Relaxed structures: UNi2

Films of UNi2 with (10-10) faces were cut to different thicknesses. Each has the bulk's composition, and bare surfaces. The in-plane lattice was held at the bulk's, and all atoms relaxed.

The (10-10) surface of UNi2 (P63/mmc), 4.2 Å film, spin-polarized, relaxed in PBEsol:
12
Lattice="4.8402 0 0 0 8.1278 0 0 0 15.7947" pbc="T T F"
Ni 2.42 2.032 6.529
U 0 0.596 6.596
U 0 3.468 6.596
Ni 1.187 6.096 7.183
Ni 3.654 6.096 7.183
Ni 2.42 0 7.897
Ni 2.42 4.064 7.897
Ni 1.187 2.032 8.612
Ni 3.654 2.032 8.612
U 0 4.66 9.199
U 0 7.532 9.199
Ni 2.42 6.096 9.266

The (10-10) surface of UNi2 (P63/mmc), 8.4 Å film, spin-polarized, relaxed in PBEsol:
24
Lattice="4.8402 0 0 0 8.1278 0 0 0 19.9869" pbc="T T F"
Ni 2.42 2.032 6.5
U 0 0.367 6.719
U 0 3.697 6.719
Ni 1.182 6.096 7.265
Ni 3.658 6.096 7.265
Ni 2.42 0.014 7.837
Ni 2.42 4.05 7.837
Ni 1.221 2.032 8.59
Ni 3.619 2.032 8.59
U 0 4.543 9.338
Ni 2.42 6.096 9.299
U 0 7.649 9.338
U 2.42 0.479 10.649
U 2.42 3.585 10.649
Ni 0 2.032 10.687
Ni 1.199 6.096 11.396
Ni 3.641 6.096 11.396
Ni 0 4.078 12.15
Ni 0 8.114 12.15
Ni 1.238 2.032 12.721
Ni 3.602 2.032 12.721
U 2.42 4.431 13.268
U 2.42 7.76 13.268
Ni 0 6.096 13.487

The (10-10) surface of UNi2 (P63/mmc), 12.6 Å film, spin-polarized, relaxed in PBEsol:
36
Lattice="4.8402 0 0 0 8.1278 0 0 0 24.179" pbc="T T F"
Ni 2.42 2.032 6.508
U 0 0.376 6.718
U 0 3.688 6.718
Ni 1.185 6.096 7.25
Ni 3.655 6.096 7.25
Ni 2.42 0.013 7.834
Ni 2.42 4.051 7.834
Ni 1.221 2.032 8.599
Ni 3.619 2.032 8.599
U 0 4.566 9.317
Ni 2.42 6.096 9.3
U 0 7.626 9.317
U 2.42 0.439 10.668
Ni 0 2.032 10.696
U 2.42 3.625 10.668
Ni 1.204 6.096 11.411
Ni 3.636 6.096 11.411
Ni 0 0 12.089
Ni 0 4.064 12.089
Ni 1.204 2.032 12.768
Ni 3.636 2.032 12.768
U 2.42 4.503 13.511
Ni 0 6.096 13.483
U 2.42 7.689 13.511
U 0 0.502 14.862
Ni 2.42 2.032 14.879
U 0 3.562 14.862
Ni 1.221 6.096 15.58
Ni 3.619 6.096 15.58
Ni 2.42 4.077 16.345
Ni 2.42 8.114 16.345
Ni 1.185 2.032 16.929
Ni 3.655 2.032 16.929
U 0 4.44 17.461
U 0 7.751 17.461
Ni 2.42 6.096 17.671
